Ga2PF (P-6m2)

The starting structure is that of GaS (P6_3/mmc), with S replaced by equal parts of P and F in one ordered arrangement.

Structure relaxed by PBE+D3(BJ) in the program Quantum ESPRESSO. Also run on that structure: G0W0@PBEsol (VASP). Relaxed separately: the machine-learned potential SevenNet-l3i5+D3(BJ).

Computing times, on virtual CPUs of a shared server
Method | k-points | One run
PBE+D3(BJ) (Quantum ESPRESSO) | 8×8×2 | 3.5 min on 2 CPUs
r2SCAN+D3(BJ) (GPAW) | 8×8×2 | not given
HSEsol (VASP) | 4×4×1 | not given
G0W0@PBEsol (VASP) | 4×4×1 | not given
SevenNet-l3i5+D3(BJ) | n/a | under 1 s on 1 CPU
One run is the wall time to compute the 8-atom cell from scratch, at fixed geometry with those k-points, plus any analysis of its bands, orbitals and charges, which differs between methods.

A machine-learned potential finds that this structure, once disturbed, distorts and gains at least 48 meV per atom. The G0W0@PBEsol gap is rough, as its k-mesh is coarse. The formation energy's elemental references include orthorhombic P.

{"space_group": "P-6m2 (No. 187)", "abc_angstrom": [3.839, 3.839, 11.358], "angles": [90, 90, 120], "sites": [["F", "2g", 0, 0, 0.1131], ["P", "2i", 0.6667, 0.3333, 0.317], ["Ga", "2i", 0.6667, 0.3333, 0.1114], ["Ga", "2g", 0, 0, 0.3916]]}

Property | PBE+D3(BJ) | G0W0@PBEsol | SevenNet-l3i5+D3(BJ)
Band gap (eV) | 0.39 | 1.02 | n/a
Formation energy (eV/atom) | −0.902 | n/a | −0.886
Volume per atom (Å³) | 18.12 | n/a | 18.21
Bulk modulus (GPa) | n/a | n/a | 67

In PBE+D3(BJ) the gap is direct; the valence edge is mainly Ga p and P p; the conduction edge is mainly Ga s.

At 0 K, PBE+D3(BJ) finds no imaginary vibration at the zone centre, though SevenNet-l3i5+D3(BJ) finds it unstable, with imaginary vibration in a supercell of 32 atoms (down to 45i cm⁻¹).